Relaxed structures: Ge2SiC3

Films of Ge2SiC3 with (010) faces were cut to different thicknesses. Each has the bulk's composition, and bare surfaces. Indices refer to the conventional cell of the ordered crystal (Cm). The in-plane lattice was held at the bulk's, and all atoms relaxed.

Ge2SiC3 (Cm), relaxed in PBE (GPAW):
{"group": "Cm", "cell": {"a": 10.566, "b": 3.209, "c": 4.682, "beta": 115.58}, "sites": [["C", "2a", 0.1455, 0.5, 0.6597], ["C", "2a", 0.3501, 0, 0.3938], ["C", "2a", 0.4994, 0, 0.6822], ["Ge", "2a", 0.005, 0, 0.9457], ["Ge", "2a", 0.3153, 0.5, 0.0996], ["Si", "2a", 0.1846, 0, 0.4689]]}

The (010) surface of Ge2SiC3 (Cm), 4.8 Å film, relaxed in PBE (GPAW):
18
Lattice="9.5245 -0.0029 0 -0.0582 4.6834 0 0 0 16.2027" pbc="T T F"
Ge 4.715 1.566 6.161
Ge 6.374 3.59 6.34
C 9.317 2.95 6.489
C 8.091 2.487 6.647
Si 2.858 3.409 6.624
C 0.958 3.579 6.601
Ge 0.422 0.145 8.101
C 6.282 0.079 8.101
C 4.886 0.655 8.101
Si 7.806 1.262 8.101
Ge 2.402 1.476 8.101
C 3.522 4.516 8.101
C 8.091 2.487 9.556
Si 2.858 3.409 9.578
C 0.958 3.579 9.602
C 9.317 2.95 9.714
Ge 6.374 3.59 9.862
Ge 4.715 1.566 10.042

The (010) surface of Ge2SiC3 (Cm), 6.4 Å film, relaxed in PBE (GPAW):
24
Lattice="9.5245 -0.0029 0 -0.0582 4.6834 0 0 0 17.8041" pbc="T T F"
Ge 4.538 1.702 6.122
Ge 6.325 3.519 6.297
C 8.087 2.547 6.419
C 9.33 3.022 6.373
C 0.985 3.517 6.649
Si 2.818 3.305 6.983
C 6.259 0.233 7.792
Si 7.863 1.305 7.819
C 4.864 0.756 8.065
Ge 0.153 4.525 8.24
C 3.469 4.627 8.297
Ge 2.078 1.366 8.396
Ge 6.811 3.706 9.408
C 8.261 2.284 9.507
Ge 4.945 2.182 9.564
C 0.073 3.099 9.739
C 1.467 2.576 10.012
Si 3.072 3.648 9.985
Si 7.609 0.962 10.821
C 5.776 1.174 11.155
C 3.354 0.207 11.385
C 4.596 0.682 11.431
Ge 1.592 1.179 11.507
Ge 9.271 4.042 11.682

The (010) surface of Ge2SiC3 (Cm), 8.0 Å film, relaxed in PBE (GPAW):
30
Lattice="9.5245 -0.0029 0 -0.0582 4.6834 0 0 0 19.4054" pbc="T T F"
Ge 4.672 1.714 6.144
Ge 6.333 3.636 6.324
C 9.261 2.935 6.435
C 8.017 2.507 6.598
C 0.925 3.487 6.589
Si 2.812 3.343 6.756
C 6.239 0.157 8.038
Si 7.776 1.325 8.046
C 4.835 0.745 8.077
Ge 2.045 1.419 8.139
Ge 0.117 4.579 8.116
C 3.442 4.637 8.124
Ge 4.768 1.97 9.703
C 8.226 2.397 9.703
C 1.474 2.625 9.703
C 0.079 3.203 9.703
Si 3.073 3.636 9.703
Ge 6.56 3.603 9.703
C 4.835 0.745 11.328
Ge 2.045 1.419 11.266
Ge 0.117 4.579 11.289
C 3.442 4.637 11.282
C 6.239 0.157 11.367
Si 7.776 1.325 11.36
Si 2.812 3.343 12.65
C 8.017 2.507 12.808
C 0.925 3.487 12.816
C 9.261 2.935 12.97
Ge 6.333 3.636 13.081
Ge 4.672 1.714 13.262

The (010) surface of Ge2SiC3 (Cm), 9.6 Å film, relaxed in PBE (GPAW):
36
Lattice="9.5245 -0.0029 0 -0.0582 4.6834 0 0 0 21.0068" pbc="T T F"
Ge 4.568 1.72 6.129
Ge 6.288 3.57 6.339
C 9.245 2.982 6.404
C 7.999 2.53 6.505
C 0.907 3.502 6.608
Si 2.772 3.309 6.86
C 6.216 0.182 7.95
Si 7.788 1.326 7.955
C 4.805 0.748 8.067
Ge 2.041 1.416 8.244
Ge 0.128 4.581 8.154
C 3.404 4.625 8.214
Ge 4.763 2.021 9.639
C 8.235 2.41 9.594
Ge 6.562 3.629 9.576
C 0.088 3.197 9.703
C 1.487 2.574 9.853
Si 3.066 3.657 9.85
C 6.278 0.231 11.154
Si 7.858 1.314 11.157
C 4.879 0.854 11.304
C 3.502 0.069 11.413
Ge 1.829 1.289 11.431
Ge -0.028 4.364 11.368
C 8.196 2.282 12.792
Ge 6.774 3.757 12.762
Ge 4.919 2.238 12.853
C 0.014 3.091 12.94
C 1.425 2.525 13.057
Si 2.996 3.669 13.052
Si 7.564 0.966 14.147
C 5.698 1.159 14.399
C 3.266 0.189 14.502
C 4.512 0.642 14.603
Ge 1.555 1.23 14.668
Ge 9.301 4.06 14.878
